Relaxed structures: Sr2ZrTiO6

In Sr2ZrTiO6, every Sr atom was replaced by Mg or Ba. Each began in the structure of Sr2ZrTiO6, and the atoms and the lattice relaxed within its symmetry.

Mg2ZrTiO6 (C2/m), unstable to distortion according to a learned potential, relaxed in PBEsol (VASP):
{"group": "C2/m", "cell": {"a": 9.135, "b": 5.537, "c": 5.166, "beta": 123.33}, "sites": [["Mg", "4i", 0.2483, 0, 0.7962], ["O", "4i", 0.2405, 0, 0.3992], ["O", "8j", 0.083, 0.2439, 0.8425], ["Ti", "2a", 0, 0, 0], ["Zr", "2d", 0, 0.5, 0.5]]}

Ba2ZrTiO6 (Fm-3m), relaxed in HSE06 (VASP):
{"group": "Fm-3m", "cell": {"a": 8.162}, "sites": [["Ba", "8c", 0.25, 0.25, 0.25], ["O", "24e", 0, 0, 0.2426], ["Ti", "4a", 0, 0, 0], ["Zr", "4b", 0, 0, 0.5]]}

Ba2ZrTiO6 (C2/m), held on the lattice of Sr2ZrTiO6, relaxed in HSE06 (VASP):
{"group": "C2/m", "cell": {"a": 9.787, "b": 5.662, "c": 5.686, "beta": 125.37}, "sites": [["Ba", "4i", 0.2499, 0.5, 0.2498], ["O", "4i", 0.2423, 0, 0.2422], ["O", "8j", 0, 0.2426, 0.7576], ["Ti", "2a", 0, 0, 0], ["Zr", "2d", 0, 0.5, 0.5]]}

Ba2ZrTiO6 (C2/m), held on the lattice of Sr2ZrTiO6, relaxed in PBEsol (VASP):
{"group": "C2/m", "cell": {"a": 9.762, "b": 5.649, "c": 5.683, "beta": 125.4}, "sites": [["Ba", "4i", 0.2498, 0.5, 0.2496], ["O", "4i", 0.2424, 0, 0.2423], ["O", "8j", 0, 0.2428, 0.7575], ["Ti", "2a", 0, 0, 0], ["Zr", "2d", 0, 0.5, 0.5]]}

Ba2ZrTiO6 (C2/m), held on the lattice of Sr2ZrTiO6, relaxed in r2SCAN (VASP):
{"group": "C2/m", "cell": {"a": 9.815, "b": 5.677, "c": 5.707, "beta": 125.4}, "sites": [["Ba", "4i", 0.2499, 0.5, 0.2497], ["O", "4i", 0.2425, 0, 0.2423], ["O", "8j", 0, 0.2428, 0.7574], ["Ti", "2a", 0, 0, 0], ["Zr", "2d", 0, 0.5, 0.5]]}
